Relaxed structures: GaAl3PSb3

Films of GaAl3PSb3 with (010) faces were cut to different thicknesses. Each has the bulk's composition, and bare surfaces. Indices refer to the conventional cell of the ordered crystal (Cm). The in-plane lattice was held at the bulk's, and all atoms relaxed.

The (010) surface of GaAl3PSb3 (Cm), 4.2 Å film, relaxed in PBEsol (VASP):
16
Lattice="7.3228 0 0 -2.4683 13.7898 0 0 0 15.1154" pbc="T T F"
Sb 3.465 2.415 6.094
Sb 0.95 5.975 6.082
Sb 3.483 12.698 6.145
P -1.444 9.363 6.634
Al 1.324 3.581 7.18
Al 3.858 0.075 7.288
Al -1.034 7.189 7.388
Ga 3.94 10.416 7.403
Al 0.2 0.294 7.727
Ga 5.175 3.521 7.712
Al 2.624 6.97 7.827
Al 0.09 10.476 7.936
P -0.21 2.468 8.481
Sb 4.718 5.804 8.971
Sb 2.23 9.31 9.022
Sb -0.284 12.87 9.033

The (010) surface of GaAl3PSb3 (Cm), 6.3 Å film, relaxed in PBEsol (VASP):
24
Lattice="7.3228 0 0 -2.4683 13.7898 0 0 0 17.2309" pbc="T T F"
Sb 1.092 6.013 6.136
Sb 3.672 2.665 6.221
Sb 3.848 12.959 6.177
P -1.25 9.478 6.483
Al 3.955 0.12 6.89
Al -1.137 7.195 6.947
Al 1.254 3.512 7.017
Ga 4.003 10.439 6.969
Al 7.142 0.059 8.615
P -0.19 2.484 8.615
Ga 4.8 3.202 8.615
Sb 4.614 5.871 8.615
Al 2.023 6.594 8.615
Sb 2.236 9.292 8.615
Al -0.364 10.084 8.615
Sb -0.184 12.787 8.615
Al 1.254 3.512 10.214
Al 3.955 0.12 10.341
Al -1.137 7.195 10.284
Ga 4.003 10.439 10.262
P -1.25 9.478 10.747
Sb 3.672 2.665 11.009
Sb 1.092 6.013 11.095
Sb 3.848 12.959 11.054

The (010) surface of GaAl3PSb3 (Cm), 8.5 Å film, relaxed in PBEsol (VASP):
32
Lattice="7.3228 0 0 -2.4683 13.7898 0 0 0 19.3463" pbc="T T F"
Sb 1.111 5.982 6.02
Sb 3.782 12.964 6.074
Sb 3.672 2.651 6.286
P -1.229 9.491 6.538
Al 3.983 0.127 7.05
Ga 4.039 10.504 7.03
Al -1.001 7.222 7.056
Al 1.327 3.598 7.184
Al 2.233 6.706 8.339
Al 7.161 0.118 8.423
Ga 4.914 3.286 8.563
Sb 2.3 9.359 8.619
Al -0.298 10.14 8.601
P -0.133 2.51 8.695
Sb 4.756 5.947 8.731
Sb -0.205 12.819 8.734
Sb 1.029 5.924 10.612
Sb 3.521 12.842 10.615
Sb 3.535 2.465 10.728
Al 0.936 3.245 10.745
P -1.367 9.405 10.651
Ga 3.679 10.181 10.784
Al 5.926 7.013 10.924
Al 0.998 13.601 11.007
Al 0.093 10.493 12.163
Al 0.233 0.327 12.291
Ga 5.273 3.609 12.317
Al 2.749 7.022 12.297
P 0.005 2.596 12.808
Sb 2.438 9.546 13.06
Sb 5.016 6.069 13.273
Sb -0.123 12.877 13.326

The (010) surface of GaAl3PSb3 (Cm), 10.6 Å film, relaxed in PBEsol (VASP):
40
Lattice="7.3228 0 0 -2.4683 13.7898 0 0 0 21.4618" pbc="T T F"
Sb 1.158 6.012 6.095
Sb 3.854 12.987 6.117
Sb 3.679 2.682 6.258
P -1.187 9.536 6.595
Al 4.011 0.15 6.944
Al -0.99 7.256 7.014
Ga 4.07 10.523 7.052
Al 1.341 3.6 7.197
Al 7.21 0.121 8.489
Al 2.224 6.707 8.456
Ga 4.905 3.297 8.553
Sb 4.75 5.94 8.601
Sb 2.315 9.37 8.622
Sb -0.159 12.823 8.59
P -0.138 2.515 8.706
Al -0.269 10.16 8.679
Sb 3.575 2.544 10.731
Al 0.932 3.253 10.731
Sb 1.026 5.936 10.731
Al 5.92 7.036 10.731
P -1.321 9.427 10.731
Ga 3.734 10.216 10.731
Sb 3.664 12.895 10.731
Al 1.138 13.684 10.731
P -0.138 2.515 12.756
Sb 2.315 9.37 12.839
Al -0.269 10.16 12.782
Ga 4.905 3.297 12.909
Sb 4.75 5.94 12.861
Sb -0.159 12.823 12.872
Al 7.21 0.121 12.973
Al 2.224 6.707 13.006
Al 1.341 3.6 14.265
Al -0.99 7.256 14.447
Ga 4.07 10.523 14.41
Al 4.011 0.15 14.518
P -1.187 9.536 14.866
Sb 3.679 2.682 15.204
Sb 3.854 12.987 15.344
Sb 1.158 6.012 15.367
